Relaxed structures: MnPtAl

Films of MnPtAl with (11-20) faces were cut to different thicknesses. Each has the bulk's composition, and bare surfaces. The in-plane lattice was held at the bulk's, and all atoms relaxed.

MnPtAl (P63/mmc), spin-polarized, relaxed in PBEsol (VASP):
{"group": "P6_3/mmc", "cell": {"a": 4.295, "c": 5.287}, "sites": [["Al", "2d", "1/3", "2/3", 0.75], ["Mn", "2a", 0, 0, 0], ["Pt", "2c", "1/3", "2/3", 0.25]]}

The (11-20) surface of MnPtAl (P63/mmc), 4.3 Å film, spin-polarized, relaxed in PBEsol (VASP):
12
Lattice="5.2869 0 0 0 7.4388 0 0 0 15.1484" pbc="T T F"
Al 1.322 1.275 6.356
Al 3.965 6.163 6.356
Pt 3.965 1.339 6.508
Pt 1.322 6.1 6.508
Mn 0 3.719 6.66
Mn 2.643 3.719 6.66
Mn 0 0 8.489
Mn 2.643 0 8.489
Pt 1.322 2.38 8.64
Pt 3.965 5.058 8.64
Al 3.965 2.444 8.792
Al 1.322 4.995 8.792

The (11-20) surface of MnPtAl (P63/mmc), 6.4 Å film, spin-polarized, relaxed in PBEsol (VASP):
18
Lattice="5.2869 0 0 0 7.4388 0 0 0 17.2967" pbc="T T F"
Al 1.322 1.237 6.381
Al 3.965 6.202 6.381
Mn 0 3.719 6.53
Mn 2.643 3.719 6.53
Pt 3.965 1.316 6.567
Pt 1.322 6.123 6.567
Mn 0 0 8.648
Mn 2.643 0 8.648
Pt 1.322 2.398 8.648
Al 3.965 2.544 8.648
Al 1.322 4.895 8.648
Pt 3.965 5.04 8.648
Pt 3.965 1.316 10.729
Pt 1.322 6.123 10.729
Mn 0 3.719 10.767
Mn 2.643 3.719 10.767
Al 1.322 1.237 10.916
Al 3.965 6.202 10.916

The (11-20) surface of MnPtAl (P63/mmc), 8.6 Å film, spin-polarized, relaxed in PBEsol (VASP):
24
Lattice="5.2869 0 0 0 7.4388 0 0 0 19.4451" pbc="T T F"
Al 1.322 1.272 6.403
Al 3.965 6.167 6.403
Pt 3.965 1.298 6.531
Mn 0 3.719 6.549
Mn 2.643 3.719 6.549
Pt 1.322 6.141 6.531
Mn 0 0 8.599
Mn 2.643 0 8.599
Al 3.965 2.521 8.638
Al 1.322 4.918 8.638
Pt 1.322 2.436 8.694
Pt 3.965 5.002 8.694
Al 1.322 1.199 10.807
Pt 3.965 1.283 10.751
Mn 0 3.719 10.846
Mn 2.643 3.719 10.846
Pt 1.322 6.156 10.751
Al 3.965 6.24 10.807
Mn 0 0 12.896
Mn 2.643 0 12.896
Pt 1.322 2.421 12.914
Pt 3.965 5.017 12.914
Al 3.965 2.447 13.042
Al 1.322 4.991 13.042
